Relaxed structures: TiNbSi4

Films of TiNbSi4 with (100) faces were cut to different thicknesses. Each has the bulk's composition, and bare surfaces. Indices refer to the conventional cell of the ordered crystal (C2/m). The in-plane lattice was held at the bulk's, and all atoms relaxed.

The (100) surface of TiNbSi4 (C2/m), 6.8 Å film, relaxed in r2SCAN:
12
Lattice="7.1802 0 0 0 3.5303 0 0 0 18.2188" pbc="T T F"
Si 0.879 1.765 6.527
Si 4.505 1.765 6.513
Nb 2.688 0 7.144
Ti 6.288 0 7.105
Si 0.886 0 9.125
Si 4.509 0 9.078
Si 2.679 1.765 9.141
Si 6.303 1.765 9.094
Ti 0.9 1.765 11.114
Nb 4.5 1.765 11.075
Si 2.683 0 11.706
Si 6.309 0 11.692

The (100) surface of TiNbSi4 (C2/m), 6.8 Å film, relaxed in PBEsol:
12
Lattice="7.1679 0 0 0 3.5199 0 0 0 18.2188" pbc="T T F"
Si 0.876 1.76 6.567
Si 4.501 1.76 6.557
Ti 6.278 0 7.123
Nb 2.684 0 7.157
Si 0.884 0 9.124
Si 4.502 0 9.077
Si 2.675 1.76 9.142
Si 6.292 1.76 9.095
Ti 0.898 1.76 11.096
Nb 4.492 1.76 11.062
Si 2.675 0 11.662
Si 6.3 0 11.652

The (100) surface of TiNbSi4 (C2/m), 13.6 Å film, relaxed in r2SCAN:
24
Lattice="7.1802 0 0 0 3.5303 0 0 0 25.0227" pbc="T T F"
Si 0.881 1.765 6.469
Si 4.507 1.765 6.479
Nb 2.687 0 7.131
Ti 6.294 0 7.087
Si 4.514 0 9.029
Si 6.299 1.765 9.04
Si 0.882 0 9.086
Si 2.68 1.765 9.094
Ti 0.904 1.765 11.097
Nb 4.494 1.765 11.067
Si 2.682 0 11.695
Si 6.309 0 11.728
Si 0.888 0 13.294
Si 4.515 0 13.328
Ti 6.292 1.765 13.926
Nb 2.703 1.765 13.955
Si 6.314 0 15.937
Si 4.517 1.765 15.929
Si 2.683 0 15.994
Si 0.898 1.765 15.983
Ti 0.903 0 17.936
Nb 4.509 0 17.892
Si 2.689 1.765 18.543
Si 6.316 1.765 18.554

The (100) surface of TiNbSi4 (C2/m), 13.6 Å film, relaxed in PBEsol:
24
Lattice="7.1679 0 0 0 3.5199 0 0 0 25.0227" pbc="T T F"
Si 0.878 1.76 6.55
Si 4.502 1.76 6.559
Ti 6.284 0 7.149
Nb 2.683 0 7.189
Si 0.88 0 9.129
Si 4.508 0 9.071
Si 2.675 1.76 9.139
Si 6.29 1.76 9.083
Ti 0.902 1.76 11.125
Nb 4.489 1.76 11.099
Si 2.673 0 11.683
Si 6.302 0 11.713
Si 0.883 0 13.31
Si 4.511 0 13.339
Nb 2.696 1.76 13.923
Ti 6.283 1.76 13.897
Si 6.304 0 15.894
Si 0.895 1.76 15.94
Si 4.51 1.76 15.884
Si 2.677 0 15.952
Nb 4.502 0 17.834
Ti 0.901 0 17.874
Si 2.682 1.76 18.463
Si 6.307 1.76 18.473

The (100) surface of TiNbSi4 (C2/m), 20.4 Å film, relaxed in r2SCAN:
36
Lattice="7.1802 0 0 0 3.5303 0 0 0 31.8265" pbc="T T F"
Si 0.88 1.765 6.421
Si 4.505 1.765 6.435
Ti 6.292 0 7.045
Nb 2.687 0 7.089
Si 0.881 0 9.043
Si 4.513 0 8.982
Si 6.297 1.765 8.997
Si 2.678 1.765 9.051
Nb 4.494 1.765 11.026
Ti 0.903 1.765 11.055
Si 2.678 0 11.639
Si 6.31 0 11.678
Si 0.891 0 13.241
Si 4.513 0 13.266
Nb 2.703 1.765 13.938
Ti 6.293 1.765 13.91
Si 2.684 0 15.947
Si 6.311 0 15.887
Si 0.894 1.765 15.94
Si 4.521 1.765 15.88
Ti 0.912 0 17.917
Nb 4.502 0 17.889
Si 2.693 1.765 18.56
Si 6.315 1.765 18.586
Si 0.895 1.765 20.149
Si 4.527 1.765 20.188
Nb 2.712 0 20.801
Ti 6.303 0 20.772
Si 0.908 0 22.829
Si 4.527 0 22.776
Si 2.692 1.765 22.845
Si 6.324 1.765 22.784
Nb 4.518 1.765 24.738
Ti 0.913 1.765 24.781
Si 2.7 0 25.391
Si 6.325 0 25.406

The (100) surface of TiNbSi4 (C2/m), 20.4 Å film, relaxed in PBEsol:
36
Lattice="7.1679 0 0 0 3.5199 0 0 0 31.8265" pbc="T T F"
Si 0.878 1.76 6.548
Si 4.501 1.76 6.557
Nb 2.683 0 7.189
Ti 6.283 0 7.151
Si 0.88 0 9.127
Si 4.508 0 9.066
Si 2.674 1.76 9.139
Si 6.289 1.76 9.084
Ti 0.902 1.76 11.127
Nb 4.489 1.76 11.101
Si 2.671 0 11.67
Si 6.304 0 11.704
Si 0.886 0 13.298
Si 4.51 0 13.321
Nb 2.697 1.76 13.95
Ti 6.284 1.76 13.925
Si 2.678 0 15.948
Si 6.302 0 15.887
Si 0.891 1.76 15.94
Si 4.514 1.76 15.879
Ti 0.909 0 17.902
Nb 4.496 0 17.877
Si 2.683 1.76 18.506
Si 6.307 1.76 18.529
Si 0.889 1.76 20.122
Si 4.522 1.76 20.157
Nb 2.704 0 20.726
Ti 6.291 0 20.7
Si 0.904 0 22.743
Si 4.519 0 22.688
Si 6.313 1.76 22.699
Si 2.685 1.76 22.76
Nb 4.51 1.76 24.637
Ti 0.91 1.76 24.676
Si 2.691 0 25.27
Si 6.315 0 25.279
